Relaxed structures: LuFeO3

Films of LuFeO3 with (100) faces were cut to different thicknesses. Each has the bulk's composition, and bare surfaces. The in-plane lattice was held at the bulk's, and all atoms relaxed.

LuFeO3 (Pnma), spin-polarized, relaxed in HSE06:
{"group": "Pnma", "cell": {"a": 5.554, "b": 7.605, "c": 5.225}, "sites": [["Fe", "4a", 0, 0, 0], ["Lu", "4c", 0.0709, 0.25, 0.4785], ["O", "4c", 0.0484, 0.75, 0.1242], ["O", "8d", 0.193, 0.5635, 0.6901]]}

LuFeO3 (Pnma), spin-polarized, relaxed in PBEsol (doubtful):
{"group": "Pnma", "cell": {"a": 5.516, "b": 7.29, "c": 5.058}, "sites": [["Fe", "4a", 0, 0, 0], ["Lu", "4c", 0.0812, 0.25, 0.474], ["O", "4c", 0.034, 0.75, 0.113], ["O", "8d", 0.1945, 0.5541, 0.689]]}

LuFeO3 (Pnma), spin-polarized, relaxed in r2SCAN:
{"group": "Pnma", "cell": {"a": 5.567, "b": 7.59, "c": 5.212}, "sites": [["Fe", "4a", 0, 0, 0], ["Lu", "4c", 0.0736, 0.25, 0.478], ["O", "4c", 0.0488, 0.75, 0.127], ["O", "8d", 0.1914, 0.5643, 0.6877]]}

The (100) surface of LuFeO3 (Pnma), 5.5 Å film, spin-polarized, relaxed in HSE06:
20
Lattice="7.6052 0 0 0 5.2262 0 0 0 17.9037" pbc="T T F"
O 3.956 4.312 6.688
O 7.452 4.312 6.688
Lu 1.901 5.037 7.24
O 5.704 2.009 7.363
Fe 3.92 2.741 7.721
Fe 7.488 2.741 7.721
Lu 5.704 5.143 7.776
O 1.901 3.089 7.924
O 0.497 0.987 8.513
O 3.305 0.987 8.513
O 4.3 3.6 9.391
O 7.108 3.6 9.391
O 5.704 0.476 9.979
Lu 1.901 2.53 10.128
Fe 0.117 0.128 10.183
Fe 3.685 0.128 10.183
O 1.901 4.622 10.54
Lu 5.704 2.424 10.664
O 0.153 1.699 11.215
O 3.65 1.699 11.215

The (100) surface of LuFeO3 (Pnma), 5.5 Å film, spin-polarized, relaxed in PBEsol (doubtful):
20
Lattice="7.2894 0 0 0 5.0572 0 0 0 17.9037" pbc="T T F"
O 3.824 4.14 6.661
O 7.11 4.14 6.661
Lu 1.822 4.972 7.222
O 5.467 2.009 7.395
Fe 3.703 2.588 7.572
Fe 7.231 2.588 7.572
O 1.822 2.973 7.787
Lu 5.467 4.928 7.922
O 0.372 1.003 8.496
O 3.273 1.003 8.496
O 4.017 3.532 9.408
O 6.917 3.532 9.408
Lu 1.822 2.399 9.982
O 5.467 0.444 10.117
Fe 0.058 0.059 10.332
Fe 3.586 0.059 10.332
O 1.822 4.538 10.509
Lu 5.467 2.444 10.682
O 0.179 1.611 11.243
O 3.466 1.611 11.243

The (100) surface of LuFeO3 (Pnma), 5.5 Å film, spin-polarized, relaxed in r2SCAN:
20
Lattice="7.5895 0 0 0 5.2108 0 0 0 17.9037" pbc="T T F"
O 3.954 4.32 6.688
O 7.43 4.32 6.688
Lu 1.897 5.034 7.241
O 5.692 1.979 7.355
Fe 3.915 2.729 7.697
Fe 7.469 2.729 7.697
Lu 5.692 5.11 7.808
O 1.897 3.082 7.904
O 0.511 0.981 8.537
O 3.283 0.981 8.537
O 4.306 3.586 9.366
O 7.078 3.586 9.366
O 5.692 0.477 10
Lu 1.897 2.504 10.095
Fe 0.12 0.124 10.206
Fe 3.675 0.124 10.206
O 1.897 4.585 10.548
Lu 5.692 2.428 10.663
O 0.159 1.715 11.216
O 3.636 1.715 11.216

The (100) surface of LuFeO3 (Pnma), 8.3 Å film, spin-polarized, relaxed in HSE06:
30
Lattice="7.6052 0 0 0 5.2262 0 0 0 20.6626" pbc="T T F"
O 3.975 4.42 6.721
O 7.433 4.42 6.721
O 5.704 2.036 7.225
Lu 1.901 5.109 7.334
Fe 3.952 2.772 7.61
Fe 7.456 2.772 7.61
O 1.901 3.027 7.68
Lu 5.704 0.009 7.853
O 0.473 1.03 8.627
O 3.33 1.03 8.627
O 4.288 3.599 9.312
O 7.12 3.599 9.312
Lu 1.901 2.448 9.865
O 5.704 0.666 10.107
Fe 0 0 10.331
Fe 3.803 0 10.331
O 1.901 4.56 10.556
Lu 5.704 2.778 10.797
O 0.485 1.627 11.351
O 3.317 1.627 11.351
O 4.275 4.196 12.035
O 7.133 4.196 12.035
Lu 1.901 5.217 12.81
O 5.704 2.199 12.982
Fe 0.15 2.454 13.052
Fe 3.653 2.454 13.052
Lu 5.704 0.117 13.329
O 1.901 3.19 13.437
O 0.172 0.806 13.942
O 3.631 0.806 13.942

The (100) surface of LuFeO3 (Pnma), 8.3 Å film, spin-polarized, relaxed in PBEsol (doubtful):
30
Lattice="7.2894 0 0 0 5.0572 0 0 0 20.6626" pbc="T T F"
O 3.809 4.177 6.695
O 7.126 4.177 6.695
O 5.467 1.933 7.266
Lu 1.822 4.93 7.299
Fe 3.741 2.573 7.586
Fe 7.193 2.573 7.586
O 1.822 2.834 7.638
Lu 5.467 4.947 7.946
O 0.389 0.954 8.656
O 3.256 0.954 8.656
O 4.037 3.506 9.343
O 6.897 3.506 9.343
Lu 1.822 2.359 9.86
O 5.467 0.592 10.145
Fe 0 0 10.331
Fe 3.645 0 10.331
O 1.822 4.465 10.518
Lu 5.467 2.698 10.802
O 0.392 1.552 11.319
O 3.253 1.552 11.319
O 4.033 4.103 12.007
O 6.901 4.103 12.007
Lu 1.822 0.111 12.716
O 5.467 2.223 13.025
Fe 0.096 2.485 13.076
Fe 3.548 2.485 13.076
Lu 5.467 0.127 13.363
O 1.822 3.124 13.396
O 0.164 0.881 13.967
O 3.481 0.881 13.967

The (100) surface of LuFeO3 (Pnma), 8.3 Å film, spin-polarized, relaxed in r2SCAN:
30
Lattice="7.5895 0 0 0 5.2108 0 0 0 20.6626" pbc="T T F"
O 3.973 4.421 6.717
O 7.411 4.421 6.717
O 5.692 2.017 7.213
Lu 1.897 5.104 7.32
Fe 3.946 2.764 7.597
Fe 7.438 2.764 7.597
O 1.897 3.029 7.678
Lu 5.692 0.006 7.871
O 0.48 1.016 8.627
O 3.315 1.016 8.627
O 4.287 3.576 9.309
O 7.097 3.576 9.309
Lu 1.897 2.44 9.855
O 5.692 0.68 10.096
Fe 0 0 10.331
Fe 3.795 0 10.331
O 1.897 4.53 10.567
Lu 5.692 2.771 10.807
O 0.492 1.634 11.353
O 3.302 1.634 11.353
O 4.274 4.195 12.035
O 7.11 4.195 12.035
Lu 1.897 5.205 12.792
O 5.692 2.182 12.984
Fe 0.151 2.447 13.066
Fe 3.643 2.447 13.066
Lu 5.692 0.106 13.343
O 1.897 3.194 13.449
O 0.179 0.79 13.946
O 3.616 0.79 13.946

The (100) surface of LuFeO3 (Pnma), 11.0 Å film, spin-polarized, relaxed in HSE06:
40
Lattice="7.6052 0 0 0 5.2262 0 0 0 23.4214" pbc="T T F"
O 3.963 4.393 6.717
O 7.445 4.393 6.717
O 5.704 2.022 7.2
Lu 1.901 5.076 7.349
Fe 3.949 2.747 7.622
Fe 7.459 2.747 7.622
O 1.901 2.999 7.698
Lu 5.704 5.215 7.791
O 0.473 1.014 8.623
O 3.33 1.014 8.623
O 4.287 3.557 9.326
O 7.121 3.557 9.326
Lu 1.901 2.426 9.897
O 5.704 0.652 9.996
Fe 3.835 0.008 10.293
Fe 7.572 0.008 10.293
O 1.901 4.558 10.482
Lu 5.704 2.695 10.795
O 0.482 1.59 11.399
O 3.321 1.59 11.399
O 4.284 4.203 12.022
O 7.123 4.203 12.022
Lu 1.901 0.082 12.627
O 5.704 1.945 12.939
Fe 0.033 2.621 13.129
Fe 3.77 2.621 13.129
O 1.901 3.265 13.425
Lu 5.704 5.039 13.525
O 0.485 0.944 14.095
O 3.318 0.944 14.095
O 4.276 3.627 14.798
O 7.132 3.627 14.798
Lu 1.901 2.601 15.631
O 5.704 0.386 15.724
Fe 0.146 0.134 15.8
Fe 3.656 0.134 15.8
Lu 5.704 2.463 16.072
O 1.901 4.635 16.221
O 0.16 1.78 16.704
O 3.642 1.78 16.704

The (100) surface of LuFeO3 (Pnma), 11.0 Å film, spin-polarized, relaxed in PBEsol (doubtful):
40
Lattice="7.2894 0 0 0 5.0572 0 0 0 23.4214" pbc="T T F"
O 3.797 4.191 6.731
O 7.137 4.191 6.731
O 5.467 1.955 7.294
Lu 1.822 4.933 7.382
Fe 3.741 2.586 7.627
Fe 7.193 2.586 7.627
O 1.822 2.83 7.674
Lu 5.467 4.956 7.949
O 0.376 0.985 8.705
O 3.269 0.985 8.705
O 4.039 3.52 9.371
O 6.895 3.52 9.371
Lu 1.822 2.373 9.904
O 5.467 0.589 10.119
Fe 3.683 0.012 10.363
Fe 7.251 0.012 10.363
O 1.822 4.492 10.467
Lu 5.467 2.654 10.827
O 0.404 1.601 11.4
O 3.241 1.601 11.4
O 4.048 4.13 12.022
O 6.886 4.13 12.022
Lu 1.822 0.125 12.594
O 5.467 1.964 12.954
Fe 0.039 2.541 13.058
Fe 3.606 2.541 13.058
O 1.822 3.118 13.302
Lu 5.467 4.902 13.517
O 0.394 0.992 14.05
O 3.251 0.992 14.05
O 4.021 3.513 14.717
O 6.913 3.513 14.717
Lu 1.822 2.427 15.473
O 5.467 0.301 15.747
Fe 0.096 0.057 15.794
Fe 3.549 0.057 15.794
Lu 5.467 2.404 16.039
O 1.822 4.483 16.127
O 0.152 1.662 16.69
O 3.492 1.662 16.69

The (100) surface of LuFeO3 (Pnma), 11.0 Å film, spin-polarized, relaxed in r2SCAN:
40
Lattice="7.5895 0 0 0 5.2108 0 0 0 23.4214" pbc="T T F"
O 3.962 4.391 6.709
O 7.422 4.391 6.709
O 5.692 2 7.188
Lu 1.897 5.069 7.329
Fe 3.943 2.736 7.606
Fe 7.441 2.736 7.606
O 1.897 2.999 7.692
Lu 5.692 5.192 7.808
O 0.481 0.999 8.618
O 3.314 0.999 8.618
O 4.287 3.538 9.321
O 7.097 3.538 9.321
Lu 1.897 2.417 9.882
O 5.692 0.666 9.988
Fe 3.825 0.01 10.291
Fe 7.559 0.01 10.291
O 1.897 4.528 10.49
Lu 5.692 2.69 10.803
O 0.487 1.599 11.394
O 3.308 1.599 11.394
O 4.282 4.204 12.028
O 7.103 4.204 12.028
Lu 1.897 0.085 12.619
O 5.692 1.923 12.932
Fe 0.03 2.615 13.13
Fe 3.765 2.615 13.13
O 1.897 3.271 13.433
Lu 5.692 5.023 13.539
O 0.492 0.932 14.101
O 3.303 0.932 14.101
O 4.275 3.605 14.803
O 7.109 3.605 14.803
Lu 1.897 2.586 15.614
O 5.692 0.394 15.73
Fe 0.148 0.131 15.815
Fe 3.646 0.131 15.815
Lu 5.692 2.464 16.092
O 1.897 4.605 16.233
O 0.167 1.786 16.712
O 3.627 1.786 16.712
